Computed properties of GeSnS3Se (P3m1)

GeSnS3Se was modelled from ZrSnS3Se (P3m1; itself made from SnS2 by substitution) by replacing Zr by Ge.

How was it computed?
The DFT code relaxed the cell in rVV10, with the DFT code's soft PAW datasets, plane waves to 420 eV, Gaussian smearing of 0.1 eV. That geometry also served for the hybrid HSE06.

Computing times, on virtual CPUs of a shared Intel Xeon (Granite Rapids) server
Method | k-points | One run
rVV10 | 13×13×4 | 88 s on 1 CPU
HSE06 | 7×7×2 | 1.8 min on 2 CPUs
One run is the wall time to compute the 6-atom cell from scratch, at fixed geometry with those k-points, plus any analysis of its bands, orbitals and charges, which differs between methods.

The HSE06 k-mesh misses a band edge, which was reached by a step of 0.12 eV along the rVV10 bands. The formation energy's elemental references include the S8 molecule. The geometry comes from the rVV10 functional, which tends to make lattice constants too large, by up to about 3%.

What does the calculation predict?
Property | rVV10 | HSE06
Band gap (eV) | 0.08 | 0.76
Formation energy (eV/atom) | −0.322 | n/a
Volume per atom (Å³) | 22.85 | n/a
Bulk modulus (GPa) | 37 | n/a
Shear modulus (GPa) | 20 | n/a
Highest TO phonon at Γ (cm⁻¹) | 333 | n/a

What is known of its stability?
At 0 K, rVV10 finds no imaginary vibration at the zone centre.

Where are the atoms?
The crystal is trigonal (P3m1). Its primitive cell in extended XYZ format, in Å:
6
Lattice="3.6686 0 0 -1.8343 3.1771 0 0 0 11.7603" pbc="T T T"
S 1.834 1.059 8.824
S 0 2.118 2.944
S 0 0 5.791
Se 0 0 0.033
Ge 1.834 1.059 1.563
Sn 0 2.118 7.306

Sn has 6 S at 2.60 to 2.61 Å; Ge has 3 S at 2.53 and 3 Se at 2.61 Å.